Relaxed structures: Sn2PtSe6

Sheets with different numbers of (0001) layers were taken from layered Sn2PtSe6, stacked as in the bulk. Each sheet stands free in vacuum, and its atoms and in-plane lattice relaxed.

Sn2PtSe6 (P-31m), relaxed in rVV10 (our DFT code):
{"group": "P-31m", "cell": {"a": 6.719, "c": 5.916}, "sites": [["Pt", "1a", 0, 0, 0], ["Se", "6k", 0, 0.3096, 0.2565], ["Sn", "2c", "1/3", "2/3", 0]]}

Sn2PtSe6 (P-31m), relaxed in r2SCAN+rVV10+SOC (our DFT code):
{"group": "P-31m", "cell": {"a": 6.542, "c": 6.122}, "sites": [["Pt", "1a", 0, 0, 0], ["Se", "6k", 0, 0.3101, 0.2433], ["Sn", "2c", "1/3", "2/3", 0]]}

Sn2PtSe6 (P-31m), relaxed in optB88-vdW (CP2K):
{"group": "P-31m", "cell": {"a": 6.701, "c": 6.018}, "sites": [["Pt", "1a", 0, 0, 0], ["Se", "6k", 0, 0.3088, 0.2515], ["Sn", "2c", "1/3", "2/3", 0]]}

A sheet of Sn2PtSe6 (P-31m), 1 layer, relaxed in r2SCAN+rVV10 (our DFT code):
9
Lattice="6.5225 0 0 -3.2612 5.6486 0 0 0 16.0319" pbc="T T F"
Se 2.02 0 6.524
Se -1.01 1.749 6.524
Se 2.251 3.9 6.524
Pt 0 0 8.016
Sn 3.261 1.883 8.016
Sn 0 3.766 8.016
Se 4.503 0 9.508
Se 1.01 1.749 9.508
Se -2.251 3.9 9.508

A sheet of Sn2PtSe6 (P-31m), 1 layer, relaxed in rVV10 (our DFT code):
9
Lattice="6.6655 0 0 -3.3328 5.7725 0 0 0 16.0319" pbc="T T F"
Se 2.057 0 6.49
Se -1.028 1.781 6.49
Se 2.304 3.991 6.49
Pt 0 0 8.016
Sn 3.333 1.924 8.016
Sn 0 3.848 8.016
Se 4.609 0 9.541
Se 1.028 1.781 9.541
Se -2.304 3.991 9.541

A sheet of Sn2PtSe6 (P-31m), 1 layer, relaxed in r2SCAN+rVV10+SOC (our DFT code):
9
Lattice="6.525 0 0 -3.2625 5.6508 0 0 0 16.0319" pbc="T T F"
Se 2.019 0 6.524
Se -1.01 1.749 6.524
Se 2.253 3.902 6.524
Pt 0 0 8.016
Sn 3.262 1.884 8.016
Sn 0 3.767 8.016
Se 4.506 0 9.507
Se 1.01 1.749 9.507
Se -2.253 3.902 9.507

A sheet of Sn2PtSe6 (P-31m), 1 layer, relaxed in optB88-vdW (CP2K):
9
Lattice="6.6532 0 0 -3.3266 5.7619 0 0 0 16.0319" pbc="T T F"
Se 2.049 0 6.495
Se -1.025 1.775 6.495
Se 2.302 3.987 6.495
Pt 0 0 8.016
Sn 3.327 1.921 8.016
Sn 0 3.841 8.016
Se 4.604 0 9.537
Se 1.025 1.775 9.537
Se -2.302 3.987 9.537

A sheet of Sn2PtSe6 (P-31m), 2 layers, relaxed in r2SCAN+rVV10 (our DFT code):
18
Lattice="6.5311 0 0 -3.2655 5.6561 0 0 0 21.9477" pbc="T T F"
Se 2.012 0 6.414
Se -1.006 1.742 6.414
Se 2.26 3.914 6.414
Pt 0 0 7.916
Sn 3.266 1.885 7.898
Sn 0 3.771 7.898
Se 4.495 0 9.396
Se 1.018 1.763 9.396
Se -2.248 3.893 9.396
Se 2.036 0 12.552
Se -1.018 1.763 12.552
Se 2.248 3.893 12.552
Pt 0 0 14.032
Sn 3.266 1.885 14.05
Sn 0 3.771 14.05
Se 4.519 0 15.534
Se 1.006 1.742 15.534
Se -2.26 3.914 15.534

A sheet of Sn2PtSe6 (P-31m), 2 layers, relaxed in rVV10 (our DFT code):
18
Lattice="6.6935 0 0 -3.3467 5.7967 0 0 0 21.9477" pbc="T T F"
Se 2.041 0 6.491
Se -1.021 1.768 6.491
Se 2.326 4.029 6.491
Pt 0 0 8.039
Sn 3.347 1.932 7.995
Sn 0 3.864 7.995
Se 4.602 0 9.533
Se 1.046 1.811 9.533
Se -2.301 3.985 9.533
Se 2.092 0 12.415
Se -1.046 1.811 12.415
Se 2.301 3.985 12.415
Pt 0 0 13.909
Sn 3.347 1.932 13.953
Sn 0 3.864 13.953
Se 4.652 0 15.457
Se 1.021 1.768 15.457
Se -2.326 4.029 15.457

A sheet of Sn2PtSe6 (P-31m), 2 layers, relaxed in r2SCAN+rVV10+SOC (our DFT code):
18
Lattice="6.5333 0 0 -3.2667 5.658 0 0 0 21.9477" pbc="T T F"
Se 2.011 0 6.416
Se -1.006 1.742 6.416
Se 2.261 3.916 6.416
Pt 0 0 7.918
Sn 3.267 1.886 7.9
Sn 0 3.772 7.9
Se 4.497 0 9.397
Se 1.018 1.763 9.397
Se -2.249 3.895 9.397
Se 2.036 0 12.551
Se -1.018 1.763 12.551
Se 2.249 3.895 12.551
Pt 0 0 14.029
Sn 3.267 1.886 14.048
Sn 0 3.772 14.048
Se 4.522 0 15.532
Se 1.006 1.742 15.532
Se -2.261 3.916 15.532

A sheet of Sn2PtSe6 (P-31m), 2 layers, relaxed in optB88-vdW (CP2K):
18
Lattice="6.678 0 0 -3.339 5.7833 0 0 0 21.9477" pbc="T T F"
Se 2.037 0 6.448
Se -1.019 1.764 6.448
Se 2.32 4.019 6.448
Pt 0 0 7.988
Sn 3.339 1.928 7.953
Sn 0 3.856 7.953
Se 4.599 0 9.482
Se 1.039 1.8 9.482
Se -2.3 3.983 9.482
Se 2.079 0 12.465
Se -1.039 1.8 12.465
Se 2.3 3.983 12.465
Pt 0 0 13.96
Sn 3.339 1.928 13.995
Sn 0 3.856 13.995
Se 4.641 0 15.499
Se 1.019 1.764 15.499
Se -2.32 4.019 15.499

A sheet of Sn2PtSe6 (P-31m), 4 layers, relaxed in r2SCAN+rVV10 (our DFT code):
36
Lattice="6.535 0 0 -3.2675 5.6595 0 0 0 33.7793" pbc="T T F"
Se 2.012 0 6.21
Se -1.006 1.742 6.21
Se 2.262 3.917 6.21
Pt 0 0 7.712
Sn 3.268 1.886 7.692
Sn 0 3.773 7.692
Se 4.497 0 9.19
Se 1.019 1.765 9.19
Se -2.248 3.894 9.19
Se 2.027 0 12.336
Se -1.014 1.756 12.336
Se 2.254 3.904 12.336
Pt 0 0 13.827
Sn 3.268 1.886 13.827
Sn 0 3.773 13.827
Se 4.507 0 15.318
Se 1.014 1.756 15.318
Se -2.253 3.903 15.318
Se 2.028 0 18.462
Se -1.014 1.756 18.462
Se 2.253 3.903 18.462
Pt 0 0 19.952
Sn 3.268 1.886 19.953
Sn 0 3.773 19.953
Se 4.508 0 21.443
Se 1.014 1.756 21.443
Se -2.254 3.904 21.443
Se 2.038 0 24.589
Se -1.019 1.765 24.589
Se 2.248 3.894 24.589
Pt 0 0 26.067
Sn 3.268 1.886 26.087
Sn 0 3.773 26.087
Se 4.523 0 27.57
Se 1.006 1.742 27.57
Se -2.262 3.917 27.57

A sheet of Sn2PtSe6 (P-31m), 4 layers, relaxed in rVV10 (our DFT code):
36
Lattice="6.7079 0 0 -3.354 5.8092 0 0 0 33.7793" pbc="T T F"
Se 2.043 0 6.5
Se -1.021 1.769 6.5
Se 2.333 4.04 6.5
Pt 0 0 8.048
Sn 3.354 1.936 8
Sn 0 3.873 8
Se 4.61 0 9.538
Se 1.049 1.817 9.538
Se -2.305 3.993 9.538
Se 2.075 0 12.411
Se -1.037 1.797 12.411
Se 2.317 4.012 12.411
Pt 0 0 13.933
Sn 3.354 1.936 13.93
Sn 0 3.873 13.93
Se 4.63 0 15.45
Se 1.039 1.8 15.45
Se -2.315 4.01 15.45
Se 2.078 0 18.329
Se -1.039 1.8 18.329
Se 2.315 4.01 18.329
Pt 0 0 19.847
Sn 3.354 1.936 19.85
Sn 0 3.873 19.85
Se 4.633 0 21.368
Se 1.037 1.797 21.368
Se -2.317 4.012 21.368
Se 2.098 0 24.242
Se -1.049 1.817 24.242
Se 2.305 3.993 24.242
Pt 0 0 25.731
Sn 3.354 1.936 25.779
Sn 0 3.873 25.779
Se 4.665 0 27.279
Se 1.021 1.769 27.279
Se -2.333 4.04 27.279

A sheet of Sn2PtSe6 (P-31m), 4 layers, relaxed in r2SCAN+rVV10+SOC (our DFT code):
36
Lattice="6.5377 0 0 -3.2688 5.6618 0 0 0 33.7793" pbc="T T F"
Se 2.012 0 6.21
Se -1.006 1.742 6.21
Se 2.263 3.919 6.21
Pt 0 0 7.712
Sn 3.269 1.887 7.692
Sn 0 3.775 7.692
Se 4.5 0 9.189
Se 1.019 1.765 9.189
Se -2.25 3.897 9.189
Se 2.027 0 12.337
Se -1.013 1.755 12.337
Se 2.255 3.906 12.337
Pt 0 0 13.828
Sn 3.269 1.887 13.827
Sn 0 3.775 13.827
Se 4.509 0 15.318
Se 1.014 1.757 15.318
Se -2.255 3.905 15.318
Se 2.028 0 18.462
Se -1.014 1.757 18.462
Se 2.255 3.905 18.462
Pt 0 0 19.951
Sn 3.269 1.887 19.952
Sn 0 3.775 19.952
Se 4.511 0 21.442
Se 1.013 1.755 21.442
Se -2.255 3.906 21.442
Se 2.038 0 24.59
Se -1.019 1.765 24.59
Se 2.25 3.897 24.59
Pt 0 0 26.067
Sn 3.269 1.887 26.087
Sn 0 3.775 26.087
Se 4.526 0 27.569
Se 1.006 1.742 27.569
Se -2.263 3.919 27.569

A sheet of Sn2PtSe6 (P-31m), 4 layers, relaxed in optB88-vdW (CP2K):
36
Lattice="6.6874 0 0 -3.3437 5.7915 0 0 0 33.7793" pbc="T T F"
Se 2.04 0 6.317
Se -1.02 1.767 6.317
Se 2.324 4.025 6.317
Sn 3.344 1.93 7.821
Sn 0 3.861 7.821
Pt 0 0 7.854
Se 4.606 0 9.348
Se 1.041 1.802 9.348
Se -2.303 3.989 9.348
Se 2.065 0 12.348
Se -1.032 1.788 12.348
Se 2.311 4.003 12.348
Pt 0 0 13.864
Sn 3.344 1.93 13.865
Sn 0 3.861 13.865
Se 4.622 0 15.382
Se 1.032 1.788 15.382
Se -2.311 4.003 15.382
Se 2.065 0 18.398
Se -1.032 1.788 18.398
Se 2.311 4.003 18.398
Pt 0 0 19.915
Sn 3.344 1.93 19.915
Sn 0 3.861 19.915
Se 4.623 0 21.432
Se 1.032 1.788 21.432
Se -2.311 4.003 21.432
Se 2.081 0 24.431
Se -1.041 1.802 24.431
Se 2.303 3.989 24.431
Pt 0 0 25.925
Sn 3.344 1.93 25.959
Sn 0 3.861 25.959
Se 4.647 0 27.463
Se 1.02 1.767 27.463
Se -2.324 4.025 27.463
